Relaxed structures: TiGe2

Films of TiGe2 with (001) faces were cut to different thicknesses. Each has the bulk's composition, and bare surfaces. The in-plane lattice was held at the bulk's, and all atoms relaxed.

The (001) surface of TiGe2 (Fddd), 6.6 Å film, relaxed in PBEsol (GPAW):
9
Lattice="4.9401 -0.0003 0 -2.4161 4.3089 0 0 0 17.3696" pbc="T T F"
Ge -0.011 1.418 6.398
Ge 2.535 2.891 6.398
Ti 2.47 0 6.549
Ti 0 0 8.685
Ge 2.474 1.444 8.685
Ge 0.05 2.864 8.685
Ti -1.208 2.154 10.821
Ge 1.242 0.684 10.971
Ge 1.282 3.625 10.971
